Relaxed structures: BaCO3

The crystal structure of BaCO3 was changed from Pnma to P63/mmc, C2/m or R32. The composition was held, and the atoms and the lattice relaxed within each structure's symmetry.

BaCO3 (P63/mmc), unstable to distortion according to a learned potential, relaxed in LDA (GPAW):
{"group": "P6_3/mmc", "cell": {"a": 5.359, "c": 5.235}, "sites": [["Ba", "2d", "1/3", "2/3", 0.75], ["C", "2b", 0, 0, 0.25], ["O", "6h", 0.1391, 0.2782, 0.25]]}

BaCO3 (C2/m), relaxed in LDA (GPAW):
{"group": "C2/m", "cell": {"a": 7.227, "b": 5.19, "c": 8.571, "beta": 113.09}, "sites": [["Ba", "2b", 0, 0.5, 0], ["Ba", "2d", 0, 0.5, 0.5], ["C", "4i", 0.0455, 0, 0.732], ["O", "4i", 0.1124, 0, 0.4043], ["O", "8j", 0.1283, 0.2146, 0.8006]]}

BaCO3 (R32), unstable to distortion according to a learned potential, relaxed in LDA (GPAW):
{"group": "R32", "cell": {"a": 5.299, "c": 9.97}, "sites": [["Ba", "3b", 0, 0, 0.5], ["C", "3a", 0, 0, 0], ["O", "9d", 0, 0.7574, 0]]}
